Relaxed structures: Fe5Al8

In Fe5Al8, one Al atom in 16 (11-fold site) was replaced by In, Hg or Pb. All runs used one cell of 26 atoms, in which the atoms and the lattice relaxed.

In substituting for Al (11-fold site) in Fe5Al8 (I-43m), 1 in 16, spin-polarized, relaxed in r2SCAN:
26
Lattice="-4.4461 4.4273 4.4273 4.4168 -4.4442 4.4149 4.4168 4.4149 -4.4442" pbc="T T T"
Al 4.005 1.703 -1.704
Al 6.124 2.627 -0.449
Al 2.71 6.004 -0.341
Fe 0.003 3.182 -0.02
Fe -0.018 5.67 0.055
Al 2.672 2.875 0.307
Al -0.894 7.931 0.893
Al 1.005 0.957 0.957
Fe -1.42 1.47 1.47
In 4.704 1.623 1.623
Al 4.005 -1.704 1.703
Al 1.619 4.807 1.753
Al 6.124 -0.449 2.627
Al 0.275 2.748 2.748
Al 2.672 0.307 2.875
Fe 2.862 2.947 2.947
Fe -2.957 5.891 2.945
Fe 0.003 -0.02 3.182
Al -3.467 3.493 3.493
Fe -1.277 4.367 4.367
Fe 1.267 4.353 4.353
Al 1.619 1.753 4.807
Fe -0.018 0.055 5.67
Fe -2.957 2.945 5.891
Al 2.71 -0.341 6.004
Al -0.894 0.893 7.931

In substituting for Al (11-fold site) in Fe5Al8 (I-43m), 1 in 16, spin-polarized, relaxed in PBEsol:
26
Lattice="-4.4211 4.4009 4.4009 4.3904 -4.4162 4.3855 4.3904 4.3855 -4.4162" pbc="T T T"
Al 3.985 1.686 -1.689
Fe 4.394 4.363 -1.245
Al 6.087 2.621 -0.441
Al 2.702 5.982 -0.35
Fe -0.033 5.628 0.058
Al 2.658 2.847 0.314
Al 0.989 0.944 0.944
Al -0.895 7.878 0.893
Fe -1.423 1.465 1.465
In 4.678 1.613 1.613
Al 3.985 -1.689 1.686
Al 1.612 4.782 1.727
Al 6.087 -0.441 2.621
Al 0.289 2.728 2.728
Al 2.658 0.314 2.847
Fe 2.836 2.922 2.922
Fe -2.937 5.865 2.926
Al -3.457 3.474 3.474
Fe -1.26 4.326 4.326
Fe 1.255 4.331 4.331
Fe 4.394 -1.245 4.363
Al 1.612 1.727 4.782
Fe -0.033 0.058 5.628
Fe -2.937 2.926 5.865
Al 2.702 -0.35 5.982
Al -0.895 0.893 7.878

In substituting for Al (11-fold site) in Fe5Al8 (I-43m), 1 in 16, spin-polarized, relaxed in HSE06 (doubtful):
26
Lattice="-4.5925 4.5015 4.5015 4.5326 -4.6211 4.5616 4.5326 4.5616 -4.6211" pbc="T T T"
Al 3.674 3.652 -3.701
Al 4.057 1.787 -1.828
Al 6.273 2.634 -0.546
Al 2.738 6.111 -0.427
Fe 0.005 3.211 -0.029
Fe 0.013 5.862 -0.004
Al 2.762 2.98 0.234
Al 1.085 1.005 1.005
Fe 1.441 7.517 1.389
Fe -1.47 1.499 1.499
In 4.788 1.599 1.599
Al 4.057 -1.828 1.787
Al 1.63 4.92 1.763
Al 6.273 -0.546 2.634
Al 0.207 2.831 2.831
Al 2.762 0.234 2.98
Fe 2.876 2.97 2.97
Fe 0.005 -0.029 3.211
Al -3.594 3.554 3.554
Al 3.674 -3.701 3.652
Fe -1.362 4.419 4.419
Fe 1.365 4.404 4.404
Al 1.63 1.763 4.92
Fe 0.013 -0.004 5.862
Al 2.738 -0.427 6.111
Fe 1.441 1.389 7.517

Hg substituting for Al (11-fold site) in Fe5Al8 (I-43m), 1 in 16, spin-polarized, relaxed in r2SCAN:
26
Lattice="-4.4302 4.4171 4.4171 4.419 -4.4365 4.4254 4.419 4.4254 -4.4365" pbc="T T T"
Al 3.533 3.517 -3.511
Fe 5.894 2.938 -2.952
Al 6.078 2.656 -0.374
Al 2.738 6.01 -0.321
Fe 0.023 3.165 -0.011
Fe 0.006 5.67 0.093
Al 2.735 2.863 0.293
Al 1.022 0.952 0.952
Fe -1.397 1.483 1.483
Hg 4.696 1.645 1.645
Al 1.648 4.787 1.739
Al 6.078 -0.374 2.656
Al -0.408 6.104 2.709
Al 0.282 2.754 2.754
Fe 5.894 -2.952 2.938
Al 2.735 0.293 2.863
Fe 2.833 2.969 2.969
Fe 0.023 -0.011 3.165
Al 5.355 3.444 3.444
Al 3.533 -3.511 3.517
Fe -1.287 4.311 4.311
Fe 1.303 4.346 4.346
Al 1.648 1.739 4.787
Fe 0.006 0.093 5.67
Al 2.738 -0.321 6.01
Al -0.408 2.709 6.104

Hg substituting for Al (11-fold site) in Fe5Al8 (I-43m), 1 in 16, spin-polarized, relaxed in PBEsol:
26
Lattice="-4.4107 4.4107 4.4107 4.3898 -4.386 4.3652 4.3898 4.3652 -4.386" pbc="T T T"
Al 3.491 3.455 -3.458
Fe 1.483 1.469 -1.467
Al 6.051 2.663 -0.367
Al 2.722 6.014 -0.328
Fe 0.002 3.154 0.002
Fe -0.049 5.622 0.125
Al 2.72 2.794 0.333
Al 0.979 0.931 0.931
Fe 1.483 -1.467 1.469
Fe -1.394 1.47 1.47
Hg 4.7 1.647 1.647
Al 1.643 4.759 1.703
Al 6.051 -0.367 2.663
Al 0.321 2.724 2.724
Al -0.39 6.052 2.733
Al 2.72 0.333 2.794
Fe 2.818 2.956 2.956
Fe 0.002 0.002 3.154
Al 5.283 3.445 3.445
Al 3.491 -3.458 3.455
Fe -1.291 4.322 4.322
Fe 1.256 4.337 4.337
Al 1.643 1.703 4.759
Fe -0.049 0.125 5.622
Al 2.722 -0.328 6.014
Al -0.39 2.733 6.052

Hg substituting for Al (11-fold site) in Fe5Al8 (I-43m), 1 in 16, spin-polarized, relaxed in HSE06 (doubtful):
26
Lattice="-4.5242 4.3989 4.3989 4.5218 -4.6555 4.6536 4.5218 4.6536 -4.6555" pbc="T T T"
Al 3.673 3.749 -3.738
Al 4.009 1.891 -1.892
Al 6.172 2.678 -0.473
Al 2.814 6.088 -0.45
Fe 0.089 3.217 -0.103
Fe 0.092 5.815 -0.09
Al 2.789 3.007 0.189
Al 1.122 0.974 0.974
Fe 1.474 7.484 1.305
Fe -1.472 1.529 1.529
Hg 4.695 1.579 1.579
Al 1.671 4.912 1.741
Al 4.009 -1.892 1.891
Al 6.172 -0.473 2.678
Al 0.27 2.797 2.797
Fe 2.871 2.947 2.947
Al 2.789 0.189 3.007
Fe 0.089 -0.103 3.217
Al -3.485 3.389 3.389
Al 3.673 -3.738 3.749
Fe -1.317 4.26 4.26
Fe 1.459 4.358 4.358
Al 1.671 1.741 4.912
Fe 0.092 -0.09 5.815
Al 2.814 -0.45 6.088
Fe 1.474 1.305 7.484

Pb substituting for Al (11-fold site) in Fe5Al8 (I-43m), 1 in 16, spin-polarized, relaxed in r2SCAN:
26
Lattice="-4.4639 4.4247 4.4247 4.4359 -4.5015 4.4737 4.4359 4.4737 -4.5015" pbc="T T T"
Al 3.963 1.788 -1.757
Fe 4.437 4.419 -1.302
Al 6.182 2.594 -0.535
Al 2.725 5.996 -0.36
Fe -0.002 5.696 0.026
Al 2.625 2.97 0.286
Al -0.851 7.995 0.81
Al 1.044 0.969 0.969
Fe -1.411 1.471 1.471
Pb 4.695 1.605 1.605
Al 3.963 -1.757 1.788
Al 1.609 4.873 1.796
Al 6.182 -0.535 2.594
Al 0.257 2.756 2.756
Fe 2.853 2.944 2.944
Fe -2.964 5.891 2.929
Al 2.625 0.286 2.97
Al -3.435 3.494 3.494
Fe -1.256 4.341 4.341
Fe 1.31 4.344 4.344
Fe 4.437 -1.302 4.419
Al 1.609 1.796 4.873
Fe -0.002 0.026 5.696
Fe -2.964 2.929 5.891
Al 2.725 -0.36 5.996
Al -0.851 0.81 7.995

Pb substituting for Al (11-fold site) in Fe5Al8 (I-43m), 1 in 16, spin-polarized, relaxed in PBEsol:
26
Lattice="-4.4297 4.4054 4.4054 4.3939 -4.4591 4.4233 4.3939 4.4233 -4.4591" pbc="T T T"
Al 3.944 1.747 -1.722
Fe 1.491 1.466 -1.478
Fe 4.388 4.361 -1.265
Al 6.121 2.589 -0.509
Al 2.708 5.973 -0.357
Fe -0.04 5.648 0.055
Al 2.602 2.939 0.294
Al -0.865 7.925 0.838
Al 1.026 0.954 0.954
Fe 1.491 -1.478 1.466
Fe -1.414 1.466 1.466
Pb 4.649 1.591 1.591
Al 3.944 -1.722 1.747
Al 1.589 4.835 1.763
Al 6.121 -0.509 2.589
Al 0.274 2.729 2.729
Al 2.602 0.294 2.939
Fe 2.824 2.914 2.914
Al -3.417 3.485 3.485
Fe -1.226 4.281 4.281
Fe 1.272 4.319 4.319
Fe 4.388 -1.265 4.361
Al 1.589 1.763 4.835
Fe -0.04 0.055 5.648
Al 2.708 -0.357 5.973
Al -0.865 0.838 7.925

Pb substituting for Al (11-fold site) in Fe5Al8 (I-43m), 1 in 16, spin-polarized, relaxed in HSE06 (doubtful):
26
Lattice="-4.5957 4.4524 4.4524 4.539 -4.7487 4.6926 4.539 4.6926 -4.7487" pbc="T T T"
Al 3.98 1.966 -1.94
Al 6.288 2.635 -0.63
Al 2.776 6.118 -0.492
Fe 0.043 3.246 -0.102
Fe 0.047 5.886 -0.096
Al 2.705 3.115 0.168
Al -0.879 8.243 0.608
Al 1.184 0.99 0.99
Fe 1.425 7.549 1.266
Fe -1.484 1.519 1.519
Pb 4.688 1.526 1.526
Al 1.585 4.979 1.767
Al 3.98 -1.94 1.966
Al 6.288 -0.63 2.635
Al 0.24 2.779 2.779
Fe 2.844 2.941 2.941
Al 2.705 0.168 3.115
Fe 0.043 -0.102 3.246
Al -3.53 3.48 3.48
Fe -1.305 4.25 4.25
Fe 1.424 4.341 4.341
Al 1.585 1.767 4.979
Fe 0.047 -0.096 5.886
Al 2.776 -0.492 6.118
Fe 1.425 1.266 7.549
Al -0.879 0.608 8.243
